Relaxed structures: LiTl

In LiTl, every Li atom was replaced by Mg, Sr or Hg. Each began in the structure of LiTl, and the atoms and the lattice relaxed within its symmetry.

LiTl (Pm-3m), relaxed in PBEsol (VASP):
{"group": "Pm-3m", "cell": {"a": 3.418}, "sites": [["Li", "1a", 0, 0, 0], ["Tl", "1b", 0.5, 0.5, 0.5]]}

LiTl (Pm-3m), relaxed in LDA (GPAW):
{"group": "Pm-3m", "cell": {"a": 3.355}, "sites": [["Li", "1a", 0, 0, 0], ["Tl", "1b", 0.5, 0.5, 0.5]]}

MgTl (Pm-3m), relaxed in LDA (GPAW):
{"group": "Pm-3m", "cell": {"a": 3.558}, "sites": [["Mg", "1a", 0, 0, 0], ["Tl", "1b", 0.5, 0.5, 0.5]]}

HgTl (Pm-3m), relaxed in PBEsol (VASP):
{"group": "Pm-3m", "cell": {"a": 3.751}, "sites": [["Hg", "1a", 0, 0, 0], ["Tl", "1b", 0.5, 0.5, 0.5]]}

HgTl (Pm-3m), relaxed in LDA (GPAW):
{"group": "Pm-3m", "cell": {"a": 3.681}, "sites": [["Hg", "1a", 0, 0, 0], ["Tl", "1b", 0.5, 0.5, 0.5]]}

MgTl (Pm-3m), held on the lattice of LiTl, relaxed in PBEsol (VASP):
{"group": "Pm-3m", "cell": {"a": 3.418}, "sites": [["Mg", "1a", 0, 0, 0], ["Tl", "1b", 0.5, 0.5, 0.5]]}

MgTl (Pm-3m), held on the lattice of LiTl, relaxed in LDA (GPAW):
{"group": "Pm-3m", "cell": {"a": 3.355}, "sites": [["Mg", "1a", 0, 0, 0], ["Tl", "1b", 0.5, 0.5, 0.5]]}

MgTl (Pm-3m), held on the lattice of LiTl, relaxed in r2SCAN (VASP):
{"group": "Pm-3m", "cell": {"a": 3.449}, "sites": [["Mg", "1a", 0, 0, 0], ["Tl", "1b", 0.5, 0.5, 0.5]]}
